Relaxed structures: NbRuCu

Films of NbRuCu with (110) faces were cut to different thicknesses. Each has the bulk's composition, and bare surfaces. The in-plane lattice was held at the bulk's, and all atoms relaxed.

NbRuCu (I4mm), relaxed in r2SCAN+D3(BJ)-ATM:
{"group": "I4mm", "cell": {"a": 3.238, "c": 8.262}, "sites": [["Cu", "2a", 0, 0, 0.6708], ["Nb", "2a", 0, 0, 0.0011], ["Ru", "2a", 0, 0, 0.339]]}

The (110) surface of NbRuCu (I4mm), 4.6 Å film, relaxed in r2SCAN:
6
Lattice="4.7325 -0.0017 0 -2.2248 4.0152 0 0 0 15.2816" pbc="T T F"
Cu 1.31 3.35 6.418
Nb -1.101 2.014 6.5
Ru 1.107 0.614 6.738
Ru -0.005 2.621 8.543
Nb 0.011 0.006 8.781
Cu 2.423 1.342 8.864

The (110) surface of NbRuCu (I4mm), 4.6 Å film, relaxed in PBEsol:
6
Lattice="4.7048 -0.0021 0 -2.2122 3.9924 0 0 0 15.2816" pbc="T T F"
Cu 1.303 3.331 6.409
Nb -1.105 1.997 6.503
Ru 1.11 0.615 6.753
Ru 0.004 2.611 8.529
Nb 0.001 0.001 8.779
Cu 2.409 1.335 8.872

The (110) surface of NbRuCu (I4mm), 4.6 Å film, relaxed in r2SCAN+D3(BJ)-ATM:
6
Lattice="4.7231 -0.0004 0 -2.2193 4.0053 0 0 0 15.2816" pbc="T T F"
Cu 1.309 3.343 6.418
Nb -1.101 2.008 6.497
Ru 1.107 0.613 6.741
Ru -0.002 2.616 8.541
Nb 0.009 0.005 8.784
Cu 2.418 1.34 8.864

The (110) surface of NbRuCu (I4mm), 6.8 Å film, relaxed in r2SCAN:
9
Lattice="4.7325 -0.0017 0 -2.2248 4.0152 0 0 0 17.5632" pbc="T T F"
Cu 1.282 3.334 6.425
Nb -1.101 2.014 6.483
Ru 1.169 0.648 6.712
Cu 2.413 1.337 8.782
Ru -0.022 2.612 8.782
Nb 2.478 3.997 8.782
Ru 1.169 0.648 10.851
Nb -1.101 2.014 11.081
Cu 1.282 3.334 11.138

The (110) surface of NbRuCu (I4mm), 6.8 Å film, relaxed in PBEsol:
9
Lattice="4.7048 -0.0021 0 -2.2122 3.9924 0 0 0 17.5632" pbc="T T F"
Cu 1.273 3.314 6.428
Nb -1.096 2.002 6.494
Ru 1.164 0.645 6.728
Cu 2.405 1.333 8.782
Ru -0.016 2.6 8.782
Nb 2.452 3.968 8.782
Ru 1.164 0.645 10.835
Nb -1.096 2.002 11.069
Cu 1.273 3.314 11.135

The (110) surface of NbRuCu (I4mm), 6.8 Å film, relaxed in r2SCAN+D3(BJ)-ATM:
9
Lattice="4.7231 -0.0004 0 -2.2193 4.0053 0 0 0 17.5632" pbc="T T F"
Cu 1.28 3.327 6.432
Nb -1.099 2.008 6.483
Ru 1.169 0.647 6.716
Cu 2.41 1.335 8.782
Ru -0.02 2.606 8.782
Nb 2.472 3.987 8.782
Ru 1.169 0.647 10.847
Nb -1.099 2.008 11.08
Cu 1.28 3.327 11.132

The (110) surface of NbRuCu (I4mm), 9.1 Å film, relaxed in r2SCAN:
12
Lattice="4.7325 -0.0017 0 -2.2248 4.0152 0 0 0 19.8448" pbc="T T F"
Cu 1.301 3.345 6.415
Nb -1.087 2.022 6.458
Ru 1.199 0.664 6.708
Ru -0.012 2.617 8.736
Cu 2.375 1.316 8.84
Nb 2.478 3.997 8.751
Cu 1.262 3.323 11.005
Ru 1.1 0.61 11.109
Nb 3.59 1.989 11.094
Ru 0.086 2.672 13.137
Nb 0.025 0.014 13.387
Cu 2.414 1.337 13.43

The (110) surface of NbRuCu (I4mm), 9.1 Å film, relaxed in PBEsol:
12
Lattice="4.7048 -0.0021 0 -2.2122 3.9924 0 0 0 19.8448" pbc="T T F"
Cu 1.293 3.325 6.426
Nb -1.082 2.009 6.48
Ru 1.195 0.662 6.724
Ru -0.01 2.603 8.743
Cu 2.361 1.308 8.848
Nb 2.459 3.971 8.755
Cu 1.255 3.305 10.997
Ru 1.096 0.607 11.102
Nb 3.565 1.975 11.089
Ru 0.089 2.658 13.12
Nb 0.024 0.013 13.365
Cu 2.399 1.329 13.418

The (110) surface of NbRuCu (I4mm), 9.1 Å film, relaxed in r2SCAN+D3(BJ)-ATM:
12
Lattice="4.7231 -0.0004 0 -2.2193 4.0053 0 0 0 19.8448" pbc="T T F"
Cu 1.299 3.337 6.423
Nb -1.086 2.016 6.461
Ru 1.199 0.664 6.714
Ru -0.01 2.612 8.741
Cu 2.371 1.314 8.844
Nb 2.472 3.987 8.754
Cu 1.261 3.316 11.001
Ru 1.099 0.609 11.104
Nb 3.582 1.985 11.09
Ru 0.089 2.667 13.131
Nb 0.024 0.013 13.383
Cu 2.409 1.335 13.422

The (110) surface of NbRuCu (I4mm), 11.4 Å film, relaxed in r2SCAN:
15
Lattice="4.7325 -0.0017 0 -2.2248 4.0152 0 0 0 22.1263" pbc="T T F"
Nb -1.091 2.02 6.448
Cu 1.297 3.342 6.411
Ru 1.184 0.656 6.697
Ru 0.004 2.626 8.734
Nb 2.484 4 8.745
Cu 2.391 1.325 8.808
Ru 1.149 0.637 11.063
Nb 3.615 2.003 11.063
Cu 1.254 3.319 11.063
Cu 2.391 1.325 13.319
Ru 0.004 2.626 13.392
Nb 2.484 4 13.381
Ru 1.184 0.656 15.429
Nb -1.091 2.02 15.678
Cu 1.297 3.342 15.715

The (110) surface of NbRuCu (I4mm), 11.4 Å film, relaxed in PBEsol:
15
Lattice="4.7048 -0.0021 0 -2.2122 3.9924 0 0 0 22.1263" pbc="T T F"
Cu 1.291 3.325 6.428
Nb -1.085 2.008 6.476
Ru 1.184 0.656 6.723
Ru 0.005 2.612 8.743
Cu 2.376 1.317 8.826
Nb 2.463 3.974 8.758
Ru 1.136 0.629 11.063
Nb 3.594 1.991 11.063
Cu 1.245 3.299 11.063
Cu 2.376 1.317 13.3
Ru 0.005 2.612 13.383
Nb 2.463 3.974 13.369
Ru 1.184 0.656 15.403
Nb -1.085 2.008 15.651
Cu 1.291 3.325 15.698

The (110) surface of NbRuCu (I4mm), 11.4 Å film, relaxed in r2SCAN+D3(BJ)-ATM:
15
Lattice="4.7231 -0.0004 0 -2.2193 4.0053 0 0 0 22.1263" pbc="T T F"
Cu 1.295 3.335 6.422
Nb -1.09 2.014 6.454
Ru 1.184 0.656 6.706
Ru 0.006 2.621 8.742
Cu 2.386 1.322 8.814
Nb 2.478 3.991 8.752
Ru 1.148 0.636 11.063
Nb 3.607 1.999 11.063
Cu 1.252 3.311 11.063
Cu 2.386 1.322 13.312
Ru 0.006 2.621 13.385
Nb 2.478 3.991 13.374
Ru 1.184 0.656 15.42
Nb -1.09 2.014 15.672
Cu 1.295 3.335 15.704
